Crystal record: Pt3Cd4 (C2/m)

This crystal was modelled from Ni3Cd4 (C2/m; itself made from Ni3Sn4 by substitution) by replacing Ni by Pt.

PBE: plane-wave DFT, gave the structure
PET-OMat-S: machine-learned potential, relaxed for itself

Computing times, on virtual CPUs of a shared Intel Xeon (Granite Rapids) server
Method | k-points | One run
PBE | 9×9×7 | 3 min on 2 CPUs
r2SCAN | 9×9×7 | 5.1 min on 2 CPUs
PET-OMat-S | n/a | under 1 s on 1 CPU
One run is the wall time to compute the 7-atom cell from scratch, at fixed geometry with those k-points, plus any analysis of its bands, orbitals and charges, which differs between methods.

The density of states is a broadened average over interpolated bands, and can be 20% or more from the value at the Fermi level itself.

The crystal is monoclinic (C2/m). Its primitive cell in JSON:
{"lattice_angstrom": [[6.2695, -2.2361, -0.2629], [6.2695, 2.2361, -0.2629], [-1.6001, 0.0, 5.3234]], "species": ["Pt", "Pt", "Pt", "Cd", "Cd", "Cd", "Cd"], "fractional": [[0.0, 0.0, 0.0], [0.7858, 0.7858, 0.6664], [0.2142, 0.2142, 0.3336], [0.5678, 0.5678, 0.3056], [0.4322, 0.4322, 0.6944], [0.8225, 0.8225, 0.1924], [0.1775, 0.1775, 0.8076]]}

Method | Formation energy (eV/atom) | Volume per atom (Å³) | Bulk modulus (GPa) | Density of states at E_F (states/eV per atom)
PBE | −0.206 | 21.05 | n/a | 0.42
PET-OMat-S | −0.205 | 20.98 | 77 | n/a

It has no band gap in PBE.

At 0 K, PET-OMat-S finds no imaginary vibration in a supercell of 56 atoms.